Relaxed structures: ZnSnO3

In ZnSnO3, one Zn atom in 8 was replaced by Nb or Re. All runs used one cell of 40 atoms, in which the atoms and the lattice relaxed.

Nb substituting for Zn in ZnSnO3 (R3c), 1 in 8, relaxed in r2SCAN:
{"group": "R3", "cell": {"a": 10.691, "c": 14.208}, "sites": [["Nb", "3a", 0, 0, 0.9811], ["O", "9b", 0.0002, 0.3495, 0.3816], ["O", "9b", 0.0057, 0.8411, 0.0405], ["O", "9b", 0.0106, 0.178, 0.212], ["O", "9b", 0.0211, 0.6859, 0.2144], ["O", "9b", 0.0231, 0.8034, 0.7207], ["O", "9b", 0.1557, 0.1414, 0.3802], ["O", "9b", 0.1561, 0.0147, 0.8858], ["O", "9b", 0.1653, 0.4876, 0.215], ["Sn", "3a", 0, 0, 0.2789], ["Sn", "3a", 0, 0, 0.7471], ["Sn", "9b", 0.0078, 0.5058, 0.2816], ["Sn", "9b", 0.1615, 0.3345, 0.1193], ["Zn", "3a", 0, 0, 0.4912], ["Zn", "9b", 0.0099, 0.5078, 0.0048], ["Zn", "9b", 0.0108, 0.5068, 0.503]]}

Nb substituting for Zn in ZnSnO3 (R3c), 1 in 8, relaxed in PBEsol:
{"group": "R3", "cell": {"a": 10.69, "c": 14.237}, "sites": [["Nb", "3a", 0, 0, 0.9814], ["O", "9b", 0.0007, 0.6489, 0.8803], ["O", "9b", 0.0007, 0.3515, 0.3833], ["O", "9b", 0.0043, 0.8415, 0.0416], ["O", "9b", 0.0115, 0.1805, 0.2138], ["O", "9b", 0.0215, 0.8044, 0.7187], ["O", "9b", 0.1545, 0.1424, 0.3811], ["O", "9b", 0.1547, 0.0133, 0.8864], ["O", "9b", 0.1677, 0.4874, 0.2164], ["Sn", "3a", 0, 0, 0.2789], ["Sn", "3a", 0, 0, 0.7479], ["Sn", "9b", 0.0079, 0.5061, 0.2803], ["Sn", "9b", 0.1625, 0.3344, 0.119], ["Zn", "3a", 0, 0, 0.4909], ["Zn", "9b", 0.0099, 0.5061, 0.0031], ["Zn", "9b", 0.0113, 0.5051, 0.501]]}

Nb substituting for Zn in ZnSnO3 (R3c), 1 in 8, relaxed in r2SCAN+rVV10:
{"group": "R3", "cell": {"a": 10.671, "c": 14.117}, "sites": [["Nb", "3a", 0, 0, 0.9804], ["O", "9b", 0.0057, 0.8406, 0.04], ["O", "9b", 0.0102, 0.1778, 0.2117], ["O", "9b", 0.0159, 0.3335, 0.7143], ["O", "9b", 0.022, 0.6871, 0.2152], ["O", "9b", 0.0232, 0.8029, 0.7221], ["O", "9b", 0.1554, 0.1415, 0.3802], ["O", "9b", 0.1561, 0.0153, 0.8846], ["O", "9b", 0.1653, 0.4875, 0.2151], ["Sn", "3a", 0, 0, 0.2787], ["Sn", "3a", 0, 0, 0.7459], ["Sn", "9b", 0.0078, 0.5061, 0.2817], ["Sn", "9b", 0.1615, 0.3345, 0.1189], ["Zn", "3a", 0, 0, 0.4916], ["Zn", "9b", 0.0095, 0.5076, 0.0048], ["Zn", "9b", 0.0108, 0.5072, 0.5039]]}

Re substituting for Zn in ZnSnO3 (R3c), 1 in 8, spin-polarized, relaxed in r2SCAN:
{"group": "R3", "cell": {"a": 10.64, "c": 14.235}, "sites": [["O", "9b", 0.0135, 0.8133, 0.7116], ["O", "9b", 0.0142, 0.6792, 0.2081], ["O", "9b", 0.0172, 0.1805, 0.2166], ["O", "9b", 0.021, 0.334, 0.7208], ["O", "9b", 0.1559, 0.1429, 0.3799], ["O", "9b", 0.1578, 0.0077, 0.8921], ["O", "9b", 0.1633, 0.4843, 0.214], ["O", "9b", 0.1672, 0.6694, 0.7095], ["Re", "3a", 0, 0, 0.9779], ["Sn", "3a", 0, 0, 0.2817], ["Sn", "3a", 0, 0, 0.7558], ["Sn", "9b", 0.0016, 0.4988, 0.7846], ["Sn", "9b", 0.0067, 0.5075, 0.2819], ["Zn", "3a", 0, 0, 0.4942], ["Zn", "9b", 0.006, 0.5006, 0.5001], ["Zn", "9b", 0.0111, 0.5015, 0.0024]]}

Re substituting for Zn in ZnSnO3 (R3c), 1 in 8, spin-polarized, relaxed in PBEsol:
{"group": "R3", "cell": {"a": 10.654, "c": 14.21}, "sites": [["O", "9b", 0.0001, 0.3547, 0.3871], ["O", "9b", 0.0003, 0.6529, 0.8762], ["O", "9b", 0.0132, 0.8195, 0.7128], ["O", "9b", 0.0164, 0.1816, 0.2169], ["O", "9b", 0.1533, 0.0071, 0.8896], ["O", "9b", 0.1546, 0.1452, 0.3804], ["O", "9b", 0.1654, 0.4841, 0.2146], ["O", "9b", 0.1687, 0.1635, 0.0429], ["Re", "3a", 0, 0, 0.9787], ["Sn", "3a", 0, 0, 0.2813], ["Sn", "3a", 0, 0, 0.7606], ["Sn", "9b", 0.0012, 0.4988, 0.7836], ["Sn", "9b", 0.0077, 0.5073, 0.2812], ["Zn", "3a", 0, 0, 0.4938], ["Zn", "9b", 0.0046, 0.4996, 0.5006], ["Zn", "9b", 0.0092, 0.5007, 0.0008]]}

Re substituting for Zn in ZnSnO3 (R3c), 1 in 8, spin-polarized, relaxed in r2SCAN+rVV10:
{"group": "R3", "cell": {"a": 10.638, "c": 14.042}, "sites": [["O", "9b", 0.0138, 0.1786, 0.2143], ["O", "9b", 0.0181, 0.808, 0.719], ["O", "9b", 0.0184, 0.3338, 0.7177], ["O", "9b", 0.0202, 0.685, 0.2127], ["O", "9b", 0.1552, 0.1422, 0.3802], ["O", "9b", 0.1578, 0.0109, 0.8869], ["O", "9b", 0.1634, 0.4848, 0.2152], ["O", "9b", 0.1667, 0.1663, 0.0407], ["Re", "3a", 0, 0, 0.975], ["Sn", "3a", 0, 0, 0.2803], ["Sn", "3a", 0, 0, 0.75], ["Sn", "9b", 0.0014, 0.4973, 0.7838], ["Sn", "9b", 0.0061, 0.5067, 0.2828], ["Zn", "3a", 0, 0, 0.4947], ["Zn", "9b", 0.0067, 0.504, 0.5021], ["Zn", "9b", 0.0096, 0.5042, 0.0028]]}
